Crystal record: Ti2AuAg3 (P4mm)

This crystal was derived from Sc2AuAg3 (P4mm) by replacing Sc by Ti.

Structure relaxed by r2SCAN in our DFT code. Also run on that structure: the hybrid HSE06 (our DFT code) and PBEsol+SOC (VASP). Relaxed separately: PBEsol (our DFT code).

Computing times, on virtual CPUs of a shared AMD EPYC server
Method | k-points | One run
r2SCAN (our DFT code) | 10×10×4 | 2.3 min on 1 CPU
r2SCAN (GPAW) | 10×10×4 | not given
PBEsol (our DFT code) | 10×10×4 | 80 s on 1 CPU
PBEsol+SOC (VASP) | 10×10×4 | not given
mBEEF (VASP) | 10×10×4 | not given
r2SCAN+rVV10 (our DFT code) | 10×10×4 | 86 s on 4 CPUs
HSEsol (VASP) | 6×6×2 | not given
HSE06 (our DFT code) | 10×10×4 | 1.9 min on 12 CPUs
PBEsol+DMFT (w2dynamics) | 12×12×6 | not given
One run is the wall time to compute the 6-atom cell from scratch, at fixed geometry with those k-points, plus any analysis of its bands, orbitals and charges, which differs between methods. DMFT's k-points and times are for primitive cells, which can have fewer atoms, and one run covers its bands and all the iterations of its loop.

r2SCAN tends to overstate a metal's moments. HSE06 tends to make a metal's bands too wide and its moments too large, so a GGA is often nearer to measurement. The density of states is a broadened average over interpolated bands, and can be 20% or more from the value at the Fermi level itself. Bulk Ti2AuAg3 was computed with parallel spins. At its relaxed geometry under PBEsol, one antiparallel start ends within 15 meV per magnetic atom, so the true order is left open. That test may not hold for r2SCAN, which finds much larger moments.

{"space_group": "P4mm (No. 99)", "abc_angstrom": [3.409, 3.409, 8.734], "angles": [90, 90, 90], "sites": [["Ti", "1a", 0, 0, 0.9992], ["Ti", "1b", 0.5, 0.5, 0.4915], ["Ag", "1a", 0, 0, 0.329], ["Ag", "1a", 0, 0, 0.6612], ["Ag", "1b", 0.5, 0.5, 0.8255], ["Au", "1b", 0.5, 0.5, 0.1573]]}

Property | r2SCAN | HSE06 | PBEsol | PBEsol+SOC
Formation energy (eV/atom) | −0.095 | n/a | −0.128 | n/a
Spin moment per atom (μB) | 0.22 | 0.29 | 0.13 | 0.14
Volume per atom (Å³) | 16.92 | n/a | 16.43 | n/a
Density of states at E_F (states/eV per atom) | 0.46 | 0.33 | 0.59 | 0.61
Highest phonon at Γ (cm⁻¹) | n/a | n/a | 246 | n/a

It has no band gap in r2SCAN, and the states at the Fermi level are mainly Ti d. It has none in HSE06 either. Dynamical mean-field theory (PBEsol+DMFT in w2dynamics; U = 3.7 eV and J = 0.57 eV on Ti d) describes the paramagnet at 600 K. Such results depend on U and J. The paramagnet is a Fermi liquid. It has a mass enhancement of 1.7 and no large unscreened d moment.

At 0 K, PBEsol finds almost no stiffness against one strain.